Relaxed structures: TiNbW2Al12

One point defect at a time was put into TiNbW2Al12: Al vacancy (next to 8 Al, 1 Nb, 1 Ti and 2 W); Nb-on-W antisite; Ti-on-W antisite. The perfect cell has 32 atoms. Its lattice was held, and the atoms relaxed.

A neutral Al vacancy (next to 8 Al, 1 Nb, 1 Ti and 2 W) in TiNbW2Al12 (I4/mmm), 32-atom cell, relaxed in PBEsol:
31
Lattice="7.604 0 0 0 7.604 0 0 -3.802 8.3912" pbc="T T T"
Al 5.732 1.901 0.024
Al 1.869 1.901 0.06
Al 1.986 5.703 0.071
Al 5.613 5.703 0.096
Al 2.006 -0.095 2.081
Al 5.595 -0.089 2.088
Al 3.81 1.901 2.077
Al 7.591 1.901 2.088
Al 2.006 3.897 2.081
Al 5.595 3.891 2.088
Al 0.005 5.703 2.082
Ti 1.853 -1.901 4.23
Nb 5.756 -1.901 4.235
Al 3.804 -0.061 4.155
Al 0.001 0.021 4.171
Nb 1.923 1.901 4.18
Ti 5.684 1.901 4.182
Al 0.001 3.781 4.171
Al 3.804 3.863 4.155
Al 0.006 -1.901 6.312
Al 3.799 -1.901 6.306
Al 1.902 -0.001 6.297
Al 5.703 0.014 6.3
Al 3.809 1.901 6.296
Al 7.602 1.901 6.31
Al 1.902 3.803 6.297
Al 5.703 3.788 6.3
W 3.801 -3.743 8.34
W 3.801 -0.059 8.34
W 7.603 0.036 8.378
W 7.603 3.766 8.378

A neutral Nb-on-W antisite in TiNbW2Al12 (I4/mmm), 32-atom cell, relaxed in PBEsol:
{"group": "C222", "cell": {"a": 7.604, "b": 16.782, "c": 7.604}, "sites": [["Al", "4g", 0, 0.2497, 0], ["Al", "4h", 0, 0.2493, 0.5], ["Al", "8l", 0.0011, 0.125, 0.749], ["Al", "8l", 0.0011, 0.3747, 0.7497], ["Al", "8l", 0.2487, 0.4988, 0.2513], ["Al", "8l", 0.2491, 0.375, 0.999], ["Al", "8l", 0.2498, 0.3748, 0.5012], ["Nb", "2a", 0, 0, 0], ["Nb", "4k", 0.25, 0.25, 0.2508], ["Ti", "4k", 0.25, 0.25, 0.7491], ["W", "2b", 0, 0.5, 0], ["W", "2c", 0, 0.5, 0.5], ["W", "2d", 0, 0, 0.5]]}

A neutral Ti-on-W antisite in TiNbW2Al12 (I4/mmm), 32-atom cell, relaxed in PBEsol:
{"group": "C222", "cell": {"a": 7.604, "b": 16.782, "c": 7.604}, "sites": [["Al", "4g", 0, 0.2502, 0], ["Al", "4h", 0, 0.2487, 0.5], ["Al", "8l", 0.0009, 0.1241, 0.7499], ["Al", "8l", 0.0011, 0.3748, 0.7497], ["Al", "8l", 0.249, 0.0011, 0.249], ["Al", "8l", 0.2498, 0.375, 0.5011], ["Al", "8l", 0.2499, 0.1241, 0.9991], ["Nb", "4k", 0.25, 0.25, 0.2507], ["Ti", "2a", 0, 0, 0], ["Ti", "4k", 0.25, 0.25, 0.7492], ["W", "2b", 0, 0.5, 0], ["W", "2c", 0, 0.5, 0.5], ["W", "2d", 0, 0, 0.5]]}
